Cubic Sr6N2BiSb from first principles

This crystal was built from Sr3NSb (Pm-3m) by replacing 50% of the Sb by Bi in an ordered pattern.

Method
We optimised the atoms and lattice with plane-wave PBE in VASP, keeping the symmetry. We then ran the hybrid r2SCAN0 (VASP) on the result. For comparison we relaxed it with the machine-learned potential PET-OMAD-S and r2SCAN (VASP).

Computing times, on virtual CPUs of a shared server
Method | k-points | One run
PBE (VASP) | 4×4×4 | 2.3 min on 1 CPU
r2SCAN (VASP) | 4×4×4 | 2.5 min on 2 CPUs
r2SCAN0 (VASP) | 2×2×2 | 7.2 min on 2 CPUs
PET-OMAD-S | n/a | under 1 s on 1 CPU
One run is the wall time to compute the 10-atom cell from scratch, at fixed geometry with those k-points, plus any analysis of its bands, orbitals and charges, which differs between methods.

Spin-orbit coupling is left out of the properties listed below, though the crystal holds Bi.

Properties
Band gap (eV): PBE gives 0.27, r2SCAN0 gives 1.91, r2SCAN gives 0.56
Formation energy (eV/atom): PBE gives −0.899, PET-OMAD-S gives −0.985
Volume per atom (Å³): PBE gives 28.71, PET-OMAD-S gives 27.32, r2SCAN gives 28.32
Bulk modulus (GPa): PBE gives 45, PET-OMAD-S gives 51
Shear modulus (GPa): PBE gives 37, PET-OMAD-S gives 44
Debye temperature from elasticity (K): PBE gives 289, PET-OMAD-S gives 310

The PBE gap is so narrow that the bands may be crossed or inverted.

Stability
At 0 K, PBE finds no imaginary vibration at the zone centre.

Structure
The crystal is cubic, Fm-3m (No. 225), with a = 10.472 Å. Its sites are N 8c (1/4, 1/4, 1/4); Sr 24d (0, 1/4, 1/4); Bi 4a (0, 0, 0); Sb 4b (0, 0, 1/2).